Trigonal CGe8Si3 from first principles

CGe8Si3 was modelled from SnGe8Si3 (P3m1; itself made from Ge by substitution) by replacing Sn by C.

Method
VASP relaxed the cell in r2SCAN, with PBE PAW potentials (C, Si, Ge_d), a 520 eV cutoff, Gaussian smearing of 0.1 eV. A copy was also relaxed with the machine-learned potential MACE-MPA-0.

Computing times, on virtual CPUs of a shared AMD EPYC server
Method | k-points | One run
r2SCAN (VASP) | 10×10×2 | not given
r2SCAN (GPAW) | 10×10×2 | 10 min on 8 CPUs
SCAN (VASP) | 10×10×2 | not given
MS1 (VASP) | 10×10×2 | not given
HSE06 (VASP) | 10×10×2 | not given
MACE-MPA-0 | n/a | under 1 s on 1 CPU
One run is the wall time to compute the 12-atom cell from scratch, at fixed geometry with those k-points, plus any analysis of its bands, orbitals and charges, which differs between methods. HSE06 (VASP) takes its exact exchange from every second k-point along each axis.

A machine-learned potential finds that this structure, once disturbed, distorts and gains at least 74 meV per atom. The formation energy's elemental references include diamond-cubic C. The density of states is a broadened average over interpolated bands, and can be 20% or more from the value at the Fermi level itself.

Structure
data_CGe8Si3
_symmetry_space_group_name_H-M 'P3m1'
_symmetry_Int_Tables_number 156
_cell_length_a 3.831
_cell_length_b 3.831
_cell_length_c 19.059
_cell_angle_alpha 90
_cell_angle_beta 90
_cell_angle_gamma 120
loop_
_atom_site_label
_atom_site_fract_x
_atom_site_fract_y
_atom_site_fract_z
Si1 0.6667 0.3333 0.1614
Si2 0.3333 0.6667 0.5159
Si3 0.6667 0.3333 0.6863
Ge1 0.6667 0.3333 0.0355
Ge2 0.3333 0.6667 0.2946
Ge3 0.6667 0.3333 0.3436
Ge4 0.6667 0.3333 0.472
Ge5 0.3333 0.6667 0.6422
Ge6 0.3333 0.6667 0.8598
Ge7 0.6667 0.3333 0.8121
Ge8 0.3333 0.6667 0.988
C1 0.3333 0.6667 0.1886

Properties
Property | r2SCAN | MACE-MPA-0
Formation energy (eV/atom) | 0.255 | 0.217
Volume per atom (Å³) | 20.19 | 20.72
Bulk modulus (GPa) | n/a | 75
Density of states within 0.4 eV of E_F (states/eV per atom) | 0.08 | n/a

It has no band gap in r2SCAN. It has none in HSE06 either.

Stability
At 0 K, MACE-MPA-0 finds no imaginary vibration in a supercell of 48 atoms. In r2SCAN it is unstable against its elements.